Computed properties of Ti2SbBi (R-3m)

Ti2SbBi was modelled from Sc2SbBi (R-3m) by replacing Sc by Ti.

r2SCAN: meta-GGA DFT (our DFT code), gave the structure
HSE06: hybrid DFT (our DFT code), relaxed for itself
PBEsol: plane-wave DFT (our DFT code), relaxed for itself

Computing times, on virtual CPUs of a shared AMD EPYC server
Method | k-points | One run
r2SCAN (our DFT code) | 10×10×10 | 52 s on 1 CPU
PBEsol (our DFT code) | 10×10×10 | 30 s on 1 CPU
rSCAN (VASP) | 10×10×10 | not given
HSE06 (our DFT code) | 8×8×8 | 49 s on 4 CPUs
PBEsol+DMFT (w2dynamics) | 10×10×10 | not given
One run is the wall time to compute the 4-atom cell from scratch, at fixed geometry with those k-points, plus any analysis of its bands, orbitals and charges, which differs between methods. DMFT's k-points and times are for primitive cells, which can have fewer atoms, and one run covers its bands and all the iterations of its loop.

A machine-learned potential finds that this structure, once disturbed, distorts and gains at least 101 meV per atom. HSE06 tends to make a metal's bands too wide and its moments too large, so a GGA is often nearer to measurement. The density of states is a broadened average over interpolated bands, and can be 20% or more from the value at the Fermi level itself.

Formation energy (eV/atom): r2SCAN gives −0.227, HSE06 gives −0.176, PBEsol gives −0.201
Volume per atom (Å³): r2SCAN gives 22.71, HSE06 gives 22.19, PBEsol gives 21.98
Bulk modulus (GPa): r2SCAN gives 87, PBEsol gives 90
Density of states at E_F (states/eV per atom): r2SCAN gives 0.88, HSE06 gives 0.61, PBEsol gives 0.85
Shear modulus (GPa): r2SCAN gives 41, PBEsol gives 39
Debye temperature from elasticity (K): r2SCAN gives 269, PBEsol gives 261

It has no band gap in r2SCAN, and the states at the Fermi level are mainly Ti d. It has none in HSE06 either. Dynamical mean-field theory (PBEsol+DMFT in w2dynamics; U = 3.7 eV and J = 0.57 eV on Ti d; a static U of 2 eV on Sb p) describes the paramagnet at 600 K. Such results depend on U and J, and some true Mott insulators stay metals. The paramagnet is a Fermi liquid. It has a mass enhancement of 1.3 and no large unscreened d moment.

At 0 K, PBEsol finds no imaginary vibration at the zone centre, though the machine-learned potential PET-OMat-S finds it unstable, with imaginary vibration in a supercell of 32 atoms (down to 77i cm⁻¹).

data_Ti2SbBi
_symmetry_space_group_name_H-M 'R-3m'
_symmetry_Int_Tables_number 166
_cell_length_a 3.994
_cell_length_b 3.994
_cell_length_c 19.731
_cell_angle_alpha 90
_cell_angle_beta 90
_cell_angle_gamma 120
loop_
_atom_site_label
_atom_site_fract_x
_atom_site_fract_y
_atom_site_fract_z
Ti1 0 0 0.2422
Sb1 0 0 0.5
Bi1 0 0 0